Monoclinic InGaB2Sb4 from first principles

This crystal was built from InGaAl2Sb4 (Cm; itself made from AlSb by substitution) by replacing Al by B.

How was it computed?
The geometry is from PBE (420 eV cutoff) under symmetry constraints. Values from the machine-learned potential PET-MAD-S 1.6 and r2SCAN follow a separate relaxation.

Computing times, on virtual CPUs of a shared Intel Xeon (Granite Rapids) server
Method | k-points | One run
PBE | 8×6×8 | 3.4 min on 2 CPUs
r2SCAN | 8×6×8 | 2.6 min on 2 CPUs
PET-MAD-S 1.6 | n/a | under 1 s on 1 CPU
One run is the wall time to compute the 8-atom cell from scratch, at fixed geometry with those k-points, plus any analysis of its bands, orbitals and charges, which differs between methods.

Where are the atoms?
The crystal is monoclinic (Cm). Its primitive cell in POSCAR format:
InGaB2Sb4
1.0
0 4.077 0
-3.56 0 6.3288
4.3053 -2.0385 6.1521
B Ga In Sb
2 1 1 4
Direct
0.7416 0.6041 0.4832
0.0053 0.6518 0.0106
0.2606 0.0793 0.5212
0.4932 0.1728 0.9864
0.9169 0.4533 0.8338
0.6954 0.951 0.3908
0.4529 0.836 0.9057
0.1843 0.5014 0.3686

In has 4 Sb at 2.75 to 2.76 Å; Ga has 4 Sb at 2.60 to 2.77 Å; B has 4 Sb at 2.30 to 2.45 Å.

What does the calculation predict?
Property | Method and value
Formation energy (eV/atom) | PBE gives 0.340, PET-MAD-S 1.6 gives 0.260
Volume per atom (Å³) | PBE gives 25.05, PET-MAD-S 1.6 gives 24.38, r2SCAN gives 24.50
Bulk modulus (GPa) | PET-MAD-S 1.6 gives 62

It has no band gap in PBE.

What is known of its stability?
At 0 K, PBE finds no imaginary vibration at the zone centre. In PBE it is unstable against its elements.